Relaxed structures: ZrPt2Se4Te2

Sheets with different numbers of (001) layers were taken from layered ZrPt2Se4Te2, stacked as in the bulk. Indices refer to the conventional cell of the ordered crystal (Cm). Each sheet stands free in vacuum, and its atoms and in-plane lattice relaxed.

ZrPt2Se4Te2 (Cm), relaxed in rVV10:
{"group": "Cm", "cell": {"a": 19.5, "b": 3.884, "c": 5.986, "beta": 90.77}, "sites": [["Pt", "2a", 0.0085, 0, 0.9946], ["Pt", "2a", 0.3362, 0, 0.0162], ["Se", "2a", 0.0506, 0.5, 0.2565], ["Se", "2a", 0.1091, 0, 0.6835], ["Se", "2a", 0.2825, 0.5, 0.7797], ["Se", "2a", 0.4479, 0, 0.7836], ["Te", "2a", 0.2204, 0, 0.2644], ["Te", "2a", 0.3963, 0.5, 0.2598], ["Zr", "2a", 0.1485, 0.5, 0.9618]]}

A sheet of ZrPt2Se4Te2 (Cm), 1 layer, relaxed in r2SCAN+D3(BJ):
9
Lattice="3.7995 0 0 -1.8998 9.5127 0 0 0 16.4772" pbc="T T F"
Te 0 4.174 6.479
Se 1.9 0.968 6.572
Te 1.9 7.501 6.573
Pt 0 6.385 7.994
Pt 0 0.143 8.085
Zr 1.9 2.881 8.345
Se 0 8.534 9.341
Se 1.9 5.426 9.405
Se 0 2.037 9.95

A sheet of ZrPt2Se4Te2 (Cm), 1 layer, relaxed in rVV10:
9
Lattice="3.8444 0 0 -1.9222 9.6609 0 0 0 16.4772" pbc="T T F"
Se 1.922 1.01 6.509
Te 0 4.233 6.46
Te 1.922 7.645 6.541
Pt 0 6.48 7.99
Pt 0 0.177 8.094
Zr 1.922 2.872 8.352
Se 1.922 5.47 9.412
Se 0 8.668 9.385
Se 0 2.089 10

A sheet of ZrPt2Se4Te2 (Cm), 2 layers, relaxed in r2SCAN+D3(BJ):
18
Lattice="3.7974 0 0 -1.8987 9.5359 0 0 0 22.464" pbc="T T F"
Se 1.899 0.999 6.505
Te 0 4.237 6.456
Te 1.899 7.538 6.555
Pt 0 0.185 8.04
Pt 0 6.435 7.993
Zr 1.899 2.904 8.268
Se 0 8.606 9.304
Se 1.899 5.45 9.393
Se 0 2.09 9.892
Te 0 4.217 12.524
Se 1.899 1.007 12.632
Te 1.899 7.604 12.559
Pt 0 6.458 13.964
Pt 0 0.192 14.135
Zr 1.899 2.913 14.401
Se 1.899 5.492 15.377
Se 0 8.585 15.36
Se 0 2.087 16.013

A sheet of ZrPt2Se4Te2 (Cm), 2 layers, relaxed in rVV10:
18
Lattice="3.8531 0 0 -1.9266 9.7149 0 0 0 22.464" pbc="T T F"
Se 1.927 1.038 6.448
Te 0 4.325 6.454
Te 1.927 7.693 6.549
Pt 0 6.555 8.026
Pt 0 0.217 8.053
Zr 1.927 2.916 8.262
Se 1.927 5.517 9.438
Se 0 8.779 9.362
Se 0 2.161 9.929
Te 0 4.276 12.508
Te 1.927 7.76 12.48
Se 1.927 1.051 12.59
Pt 0 6.574 13.926
Pt 0 0.207 14.125
Zr 1.927 2.933 14.423
Se 1.927 5.57 15.366
Se 0 8.736 15.369
Se 0 2.135 16.06
